Relaxed structures from a DFT study of Ag on W's site in WSe2 (P63/mmc)

They can include metastable forms and reference structures, such as a clean host or a free molecule. Learned potentials proposed many of the starting structures, and made any amorphous part.

A periodic cell (AgSe36W17, charge -5), relaxed in DD-RSH-CAM:
54
Lattice="9.9001 0 0 4.95 8.5737 0 0 0 13.1509" pbc="T T T"
Se 9.883 4.034 1.509
Se 1.759 0.856 1.582
Se 4.962 0.927 1.552
Se 8.165 0.892 1.604
Se 6.614 3.803 1.643
Se 8.263 6.698 1.586
Se 11.548 6.713 1.567
Se 3.255 3.777 1.662
Se 4.954 6.659 1.653
Ag 9.948 2.03 3.24
W 3.398 1.815 3.279
W 6.489 1.86 3.273
W 4.94 4.742 3.279
W 8.25 4.872 3.267
W 11.521 4.887 3.269
W 6.668 7.545 3.293
W 13.133 7.526 3.295
W 9.907 7.632 3.279
Se 3.248 3.78 4.888
Se 6.624 3.801 4.897
Se 4.955 6.643 4.932
Se 1.765 0.852 4.99
Se 4.97 0.926 5.003
Se 8.166 0.877 4.97
Se 9.883 3.981 4.996
Se 8.272 6.683 4.973
Se 11.533 6.688 4.995
Se 3.294 1.9 8.171
Se 6.607 1.892 8.172
Se 9.904 1.909 8.197
Se 4.952 4.763 8.182
Se 8.241 4.761 8.173
Se 11.552 4.757 8.172
Se 6.597 7.609 8.17
Se 9.901 7.622 8.192
Se 13.193 7.624 8.162
W 1.673 0.931 9.842
W 8.243 0.941 9.844
W 4.949 0.976 9.846
W 3.297 3.802 9.845
W 6.609 3.796 9.845
W 9.898 3.845 9.848
W 4.944 6.684 9.845
W 8.237 6.657 9.845
W 11.569 6.655 9.844
Se 3.293 1.9 11.52
Se 6.607 1.892 11.525
Se 9.905 1.907 11.493
Se 4.952 4.763 11.506
Se 8.237 4.762 11.517
Se 11.555 4.76 11.516
Se 6.599 7.614 11.519
Se 9.903 7.621 11.499
Se 13.192 7.627 11.519

A periodic cell (AgSe36W17, charge +2, net moment 1 μB), relaxed in DD-RSH-CAM:
54
Lattice="9.9001 0 0 4.95 8.5737 0 0 0 13.1509" pbc="T T T"
Se 8.283 6.706 1.547
Se 11.515 6.719 1.528
Se 8.216 0.848 1.648
Se 1.704 0.852 1.631
Se 4.939 0.938 1.581
Se 6.643 3.785 1.65
Se 9.918 4.029 1.606
Se 4.965 6.619 1.614
Se 3.26 3.767 1.666
W 3.349 1.821 3.301
W 6.542 1.838 3.282
Ag 9.622 2.12 3.28
W 4.954 4.734 3.28
W 8.248 4.92 3.283
W 11.573 4.923 3.281
W 6.642 7.496 3.264
W 13.154 7.477 3.274
W 9.905 7.64 3.281
Se 8.223 0.847 4.909
Se 1.72 0.863 4.933
Se 3.265 3.783 4.91
Se 6.643 3.786 4.913
Se 4.968 6.627 4.933
Se 4.96 0.932 4.991
Se 9.911 4.053 4.973
Se 8.271 6.723 5.009
Se 11.517 6.723 5.029
Se 3.301 1.897 8.217
Se 6.603 1.898 8.219
Se 9.905 1.901 8.217
Se 4.956 4.755 8.221
Se 8.251 4.761 8.222
Se 11.555 4.757 8.219
Se 6.602 7.617 8.22
Se 9.902 7.62 8.225
Se 13.209 7.618 8.223
W 1.661 0.951 9.871
W 4.956 0.956 9.872
W 8.262 0.959 9.871
W 3.311 3.809 9.869
W 6.613 3.806 9.871
W 9.908 3.81 9.869
W 4.963 6.668 9.873
W 8.255 6.673 9.874
W 11.563 6.668 9.869
Se 3.299 1.899 11.524
Se 6.605 1.898 11.524
Se 9.906 1.902 11.523
Se 4.955 4.753 11.521
Se 8.252 4.759 11.52
Se 11.556 4.758 11.518
Se 6.603 7.62 11.526
Se 9.906 7.616 11.516
Se 13.205 7.618 11.518

A periodic cell (AgSe36W17, charge -3), relaxed in DD-RSH-CAM:
54
Lattice="9.9001 0 0 4.95 8.5737 0 0 0 13.1509" pbc="T T T"
Se 1.818 0.784 1.54
Se 8.201 0.914 1.618
Se 4.964 0.952 1.649
Se 6.583 3.83 1.632
Se 9.841 3.98 1.571
Se 8.301 6.669 1.566
Se 11.535 6.675 1.558
Se 3.254 3.806 1.668
Se 4.952 6.718 1.676
W 3.315 1.869 3.294
W 6.578 1.933 3.273
Ag 10.283 2.068 3.307
W 4.932 4.773 3.287
W 8.201 4.876 3.283
W 11.511 4.881 3.29
W 6.744 7.538 3.291
W 9.924 7.565 3.286
W 13.082 7.567 3.281
Se 8.244 0.93 4.889
Se 4.984 0.952 4.92
Se 3.257 3.811 4.912
Se 6.588 3.822 4.93
Se 4.95 6.715 4.901
Se 9.842 3.995 5.019
Se 8.305 6.661 5.005
Se 11.54 6.681 5.013
Se 1.847 0.774 5.068
Se 3.307 1.91 8.202
Se 6.609 1.906 8.2
Se 9.906 1.909 8.204
Se 4.953 4.768 8.205
Se 8.254 4.766 8.2
Se 11.551 4.767 8.197
Se 6.605 7.624 8.204
Se 9.905 7.629 8.21
Se 13.205 7.631 8.197
W 1.666 0.958 9.863
W 4.963 0.969 9.866
W 8.257 0.96 9.864
W 3.302 3.819 9.864
W 6.611 3.814 9.862
W 9.909 3.826 9.863
W 4.958 6.679 9.863
W 8.255 6.671 9.863
W 11.566 6.671 9.862
Se 3.305 1.908 11.527
Se 6.612 1.906 11.531
Se 9.906 1.91 11.52
Se 4.953 4.766 11.52
Se 8.253 4.764 11.525
Se 11.551 4.767 11.527
Se 6.606 7.625 11.524
Se 9.907 7.623 11.518
Se 13.205 7.63 11.528

A periodic cell (AgSe36W17, charge -1, net moment 2 μB), relaxed in DD-RSH-CAM:
54
Lattice="9.9001 0 0 4.95 8.5737 0 0 0 13.1509" pbc="T T T"
Se 1.78 0.888 1.595
Se 4.949 0.93 1.582
Se 8.104 0.871 1.582
Se 6.631 3.813 1.65
Se 9.913 3.945 1.609
Se 4.961 6.695 1.645
Se 8.279 6.683 1.596
Se 11.524 6.683 1.576
Se 3.295 3.815 1.652
Ag 9.787 1.798 3.285
W 3.386 1.881 3.28
W 6.515 1.881 3.285
W 4.961 4.774 3.283
W 8.264 4.849 3.289
W 11.566 4.863 3.284
W 6.677 7.584 3.28
W 9.91 7.624 3.283
W 13.125 7.555 3.283
Se 3.295 3.813 4.912
Se 6.627 3.814 4.922
Se 4.963 6.696 4.92
Se 1.774 0.893 4.962
Se 4.943 0.93 4.985
Se 8.105 0.872 4.984
Se 9.912 3.961 4.977
Se 8.276 6.689 4.971
Se 11.526 6.682 4.991
Se 3.3 1.908 8.205
Se 6.601 1.907 8.205
Se 9.902 1.907 8.202
Se 4.951 4.765 8.204
Se 8.251 4.764 8.202
Se 11.551 4.763 8.202
Se 6.601 7.623 8.204
Se 9.901 7.625 8.208
Se 13.201 7.623 8.204
W 1.657 0.959 9.861
W 4.955 0.962 9.861
W 8.257 0.959 9.86
W 3.306 3.817 9.861
W 6.607 3.818 9.86
W 9.906 3.818 9.859
W 4.957 6.674 9.86
W 8.254 6.672 9.86
W 11.558 6.671 9.859
Se 3.3 1.907 11.518
Se 6.602 1.907 11.516
Se 9.901 1.907 11.518
Se 4.952 4.764 11.517
Se 8.252 4.763 11.517
Se 11.551 4.763 11.517
Se 6.601 7.622 11.517
Se 9.903 7.621 11.513
Se 13.202 7.621 11.515

A periodic cell (AgSe36W17, charge -1, net moment 4 μB), relaxed in DD-RSH-CAM:
54
Lattice="9.9001 0 0 4.95 8.5737 0 0 0 13.1509" pbc="T T T"
Se 1.774 0.882 1.579
Se 4.962 0.935 1.595
Se 8.141 0.896 1.569
Se 6.617 3.817 1.648
Se 9.898 3.953 1.582
Se 4.957 6.681 1.647
Se 8.272 6.684 1.599
Se 11.541 6.694 1.599
Se 3.279 3.804 1.654
Ag 9.816 1.804 3.283
W 3.36 1.861 3.284
W 6.546 1.882 3.283
W 4.946 4.762 3.284
W 8.258 4.837 3.286
W 11.534 4.838 3.284
W 6.663 7.589 3.283
W 9.905 7.627 3.284
W 13.152 7.59 3.285
Se 3.28 3.803 4.915
Se 6.616 3.815 4.92
Se 4.958 6.681 4.921
Se 1.774 0.884 4.988
Se 4.964 0.934 4.972
Se 8.142 0.895 4.998
Se 9.897 3.957 4.989
Se 8.27 6.687 4.969
Se 11.541 6.692 4.969
Se 3.3 1.906 8.204
Se 6.601 1.907 8.205
Se 9.902 1.907 8.203
Se 4.95 4.765 8.203
Se 8.251 4.764 8.202
Se 11.55 4.764 8.201
Se 6.6 7.623 8.204
Se 9.9 7.623 8.207
Se 13.202 7.623 8.204
W 1.657 0.958 9.86
W 4.955 0.96 9.861
W 8.257 0.96 9.86
W 3.305 3.817 9.86
W 6.606 3.818 9.86
W 9.906 3.818 9.859
W 4.956 6.674 9.86
W 8.253 6.672 9.86
W 11.557 6.672 9.859
Se 3.3 1.906 11.517
Se 6.602 1.907 11.515
Se 9.902 1.907 11.517
Se 4.95 4.764 11.517
Se 8.251 4.763 11.517
Se 11.55 4.764 11.517
Se 6.601 7.622 11.517
Se 9.901 7.62 11.513
Se 13.201 7.622 11.514

A periodic cell (AgSe36W17, charge +1), relaxed in DD-RSH-CAM:
54
Lattice="9.9001 0 0 4.95 8.5737 0 0 0 13.1509" pbc="T T T"
Se 8.288 6.706 1.538
Se 1.775 0.817 1.614
Se 4.968 0.927 1.583
Se 6.614 3.798 1.648
Se 9.87 4.044 1.6
Se 4.954 6.635 1.629
Se 11.527 6.713 1.567
Se 8.24 0.904 1.668
Se 3.237 3.77 1.673
W 3.356 1.799 3.286
W 6.538 1.876 3.291
Ag 9.763 2.028 3.295
W 4.94 4.739 3.288
W 8.191 4.929 3.29
W 11.521 4.894 3.288
W 6.667 7.467 3.285
W 13.169 7.52 3.285
W 9.903 7.63 3.288
Se 8.234 0.903 4.912
Se 3.238 3.768 4.902
Se 6.612 3.8 4.932
Se 4.954 6.638 4.941
Se 1.772 0.817 4.955
Se 4.964 0.925 4.994
Se 9.871 4.05 4.983
Se 8.286 6.708 5.037
Se 11.53 6.715 5.008
Se 3.3 1.902 8.21
Se 6.602 1.902 8.21
Se 9.903 1.903 8.209
Se 4.949 4.757 8.209
Se 8.248 4.76 8.212
Se 11.552 4.76 8.211
Se 6.599 7.617 8.212
Se 9.902 7.622 8.215
Se 13.203 7.619 8.211
W 1.657 0.955 9.865
W 4.957 0.958 9.864
W 8.261 0.957 9.864
W 3.307 3.811 9.864
W 6.606 3.812 9.864
W 9.907 3.813 9.863
W 4.958 6.668 9.864
W 8.256 6.671 9.864
W 11.56 6.67 9.864
Se 3.3 1.901 11.519
Se 6.603 1.902 11.518
Se 9.903 1.904 11.519
Se 4.949 4.757 11.519
Se 8.249 4.76 11.515
Se 11.552 4.76 11.516
Se 6.599 7.616 11.517
Se 9.904 7.619 11.513
Se 13.203 7.618 11.516

A periodic cell (AgSe36W17, charge -2, net moment 3 μB), relaxed in DD-RSH-CAM:
54
Lattice="9.9001 0 0 4.95 8.5737 0 0 0 13.1509" pbc="T T T"
Se 1.771 0.845 1.584
Se 4.967 0.937 1.585
Se 8.2 0.922 1.632
Se 6.607 3.812 1.647
Se 9.867 3.974 1.577
Se 4.953 6.671 1.646
Se 8.286 6.692 1.578
Se 11.542 6.691 1.591
Se 3.264 3.792 1.673
W 3.374 1.831 3.291
W 6.533 1.888 3.278
Ag 10.257 2.095 3.314
W 4.945 4.758 3.285
W 8.21 4.882 3.286
W 11.517 4.861 3.291
W 6.681 7.523 3.287
W 9.906 7.627 3.285
W 13.155 7.57 3.277
Se 8.227 0.938 4.896
Se 3.269 3.796 4.906
Se 6.608 3.807 4.918
Se 4.947 6.673 4.921
Se 1.791 0.835 5.012
Se 4.979 0.936 4.984
Se 9.869 3.998 5.016
Se 8.287 6.693 4.995
Se 11.551 6.703 4.977
Se 3.307 1.909 8.206
Se 6.609 1.906 8.202
Se 9.906 1.909 8.204
Se 4.954 4.766 8.206
Se 8.254 4.765 8.206
Se 11.555 4.767 8.202
Se 6.603 7.623 8.207
Se 9.907 7.627 8.21
Se 13.205 7.63 8.201
W 1.661 0.96 9.863
W 4.962 0.965 9.865
W 8.26 0.961 9.863
W 3.308 3.818 9.863
W 6.609 3.815 9.863
W 9.911 3.821 9.863
W 4.957 6.677 9.863
W 8.258 6.675 9.863
W 11.565 6.675 9.862
Se 3.304 1.908 11.523
Se 6.61 1.906 11.526
Se 9.906 1.909 11.522
Se 4.954 4.765 11.52
Se 8.254 4.765 11.52
Se 11.555 4.766 11.521
Se 6.604 7.624 11.519
Se 9.908 7.623 11.517
Se 13.205 7.628 11.525

A periodic cell (AgSe36W17, net moment 3 μB), relaxed in DD-RSH-CAM:
54
Lattice="9.9001 0 0 4.95 8.5737 0 0 0 13.1509" pbc="T T T"
Se 8.291 6.691 1.516
Se 1.775 0.814 1.591
Se 4.944 0.928 1.584
Se 3.272 3.797 1.645
Se 6.602 3.802 1.63
Se 9.847 3.985 1.594
Se 4.944 6.673 1.627
Se 11.52 6.678 1.577
Se 8.202 0.92 1.662
W 3.354 1.857 3.275
W 6.515 1.891 3.275
Ag 10.087 2.01 3.277
W 4.949 4.762 3.274
W 11.535 4.845 3.275
W 8.174 4.927 3.275
W 6.702 7.466 3.274
W 13.143 7.544 3.272
W 9.877 7.605 3.274
Se 8.207 0.922 4.879
Se 3.273 3.797 4.904
Se 6.603 3.801 4.919
Se 4.943 6.673 4.92
Se 1.778 0.812 4.962
Se 4.944 0.926 4.965
Se 9.848 3.99 4.958
Se 8.291 6.692 5.032
Se 11.524 6.68 4.971
Se 3.295 1.902 8.192
Se 6.597 1.901 8.192
Se 9.896 1.902 8.19
Se 4.944 4.758 8.191
Se 8.244 4.758 8.195
Se 11.546 4.759 8.191
Se 6.594 7.617 8.195
Se 9.898 7.621 8.197
Se 13.196 7.62 8.191
W 1.651 0.955 9.848
W 4.951 0.958 9.848
W 8.253 0.955 9.847
W 3.3 3.811 9.847
W 6.599 3.811 9.848
W 9.902 3.811 9.847
W 4.949 6.668 9.847
W 8.25 6.67 9.847
W 11.554 6.668 9.847
Se 3.295 1.902 11.503
Se 6.598 1.901 11.504
Se 9.897 1.902 11.504
Se 4.944 4.758 11.503
Se 8.245 4.758 11.499
Se 11.546 4.759 11.502
Se 6.594 7.616 11.5
Se 9.899 7.618 11.498
Se 13.196 7.619 11.503

A periodic cell (AgSe36W17, charge -2, atomic moments summing to 0.8 μB), relaxed in r2SCAN+rVV10:
54
Lattice="9.9001 0 0 4.95 8.5737 0 0 0 13.1509" pbc="T T T"
Se 1.822 0.797 1.529
Se 9.847 4.061 1.49
Se 5.007 0.961 1.639
Se 6.593 3.804 1.647
Se 8.278 6.696 1.578
Se 11.573 6.72 1.606
Se 8.281 0.966 1.699
Se 3.258 3.794 1.656
Se 4.947 6.683 1.669
Ag 10.258 2.084 3.193
W 3.31 1.826 3.276
W 6.585 1.916 3.324
W 4.934 4.756 3.297
W 11.483 4.848 3.27
W 8.21 4.872 3.278
W 6.691 7.53 3.31
W 9.914 7.614 3.294
W 13.162 7.591 3.327
Se 3.237 3.786 4.904
Se 8.197 0.911 5.014
Se 4.953 0.955 4.96
Se 6.598 3.825 4.953
Se 9.852 3.943 4.961
Se 4.951 6.667 4.952
Se 8.292 6.669 5.008
Se 11.542 6.674 4.986
Se 1.793 0.8 5.051
Se 3.306 1.909 8.194
Se 6.609 1.908 8.19
Se 9.907 1.91 8.196
Se 4.952 4.766 8.197
Se 8.256 4.765 8.194
Se 11.552 4.767 8.193
Se 6.604 7.624 8.195
Se 9.906 7.628 8.199
Se 13.205 7.629 8.19
W 1.664 0.958 9.861
W 4.962 0.966 9.861
W 8.258 0.959 9.859
W 3.305 3.815 9.862
W 6.609 3.815 9.86
W 9.91 3.823 9.863
W 4.956 6.677 9.861
W 8.256 6.673 9.859
W 11.565 6.675 9.86
Se 3.307 1.906 11.53
Se 6.61 1.906 11.53
Se 9.906 1.909 11.527
Se 4.954 4.765 11.525
Se 8.252 4.767 11.525
Se 11.556 4.769 11.528
Se 6.605 7.623 11.525
Se 9.908 7.624 11.522
Se 13.207 7.629 11.53
